Relaxed structures: Sc4InN5

A uniaxial stress strained Sc4InN5 along [100]. Positive strain is tensile. Indices refer to the conventional cell of the ordered crystal (C2/m). On the cubic axes of the simpler crystal in which Sc and In aren't told apart, [100] is of the type <332>. The atoms and the rest of the lattice relaxed, so that the only stress is the imposed one.

Sc4InN5 (C2/m), -2% uniaxial strain along [100], relaxed in PBEsol (Quantum ESPRESSO):
{"group": "C2/m", "cell": {"a": 10.322, "b": 3.203, "c": 7.78, "beta": 118.66}, "sites": [["In", "2b", 0, 0.5, 0], ["N", "2d", 0, 0.5, 0.5], ["N", "4i", 0.1047, 0, 0.8948], ["N", "4i", 0.2051, 0.5, 0.3088], ["Sc", "4i", 0.1007, 0, 0.402], ["Sc", "4i", 0.1994, 0.5, 0.7988]]}

Sc4InN5 (C2/m), -1% uniaxial strain along [100], relaxed in PBEsol (Quantum ESPRESSO):
{"group": "C2/m", "cell": {"a": 10.427, "b": 3.198, "c": 7.783, "beta": 118.97}, "sites": [["In", "2b", 0, 0.5, 0], ["N", "2d", 0, 0.5, 0.5], ["N", "4i", 0.1047, 0, 0.8946], ["N", "4i", 0.2049, 0.5, 0.3086], ["Sc", "4i", 0.1006, 0, 0.4017], ["Sc", "4i", 0.1993, 0.5, 0.7987]]}

Sc4InN5 (C2/m), +1% uniaxial strain along [100], relaxed in PBEsol (Quantum ESPRESSO):
{"group": "C2/m", "cell": {"a": 10.638, "b": 3.188, "c": 7.795, "beta": 119.66}, "sites": [["In", "2b", 0, 0.5, 0], ["N", "2d", 0, 0.5, 0.5], ["N", "4i", 0.1048, 0, 0.8943], ["N", "4i", 0.2045, 0.5, 0.308], ["Sc", "4i", 0.1004, 0, 0.401], ["Sc", "4i", 0.199, 0.5, 0.7985]]}

Sc4InN5 (C2/m), +2% uniaxial strain along [100], relaxed in PBEsol (Quantum ESPRESSO):
{"group": "C2/m", "cell": {"a": 10.743, "b": 3.184, "c": 7.805, "beta": 120.03}, "sites": [["In", "2b", 0, 0.5, 0], ["N", "2d", 0, 0.5, 0.5], ["N", "4i", 0.1049, 0, 0.894], ["N", "4i", 0.2043, 0.5, 0.3078], ["Sc", "4i", 0.1002, 0, 0.4007], ["Sc", "4i", 0.1989, 0.5, 0.7985]]}

Sc4InN5 (C2/m), +2% uniaxial strain along [100], other dimensions held, relaxed in PBEsol (Quantum ESPRESSO):
{"group": "C2/m", "cell": {"a": 10.743, "b": 3.192, "c": 7.826, "beta": 119.79}, "sites": [["In", "2b", 0, 0.5, 0], ["N", "2d", 0, 0.5, 0.5], ["N", "4i", 0.1048, 0, 0.8942], ["N", "4i", 0.2046, 0.5, 0.308], ["Sc", "4i", 0.1004, 0, 0.4009], ["Sc", "4i", 0.1987, 0.5, 0.7984]]}
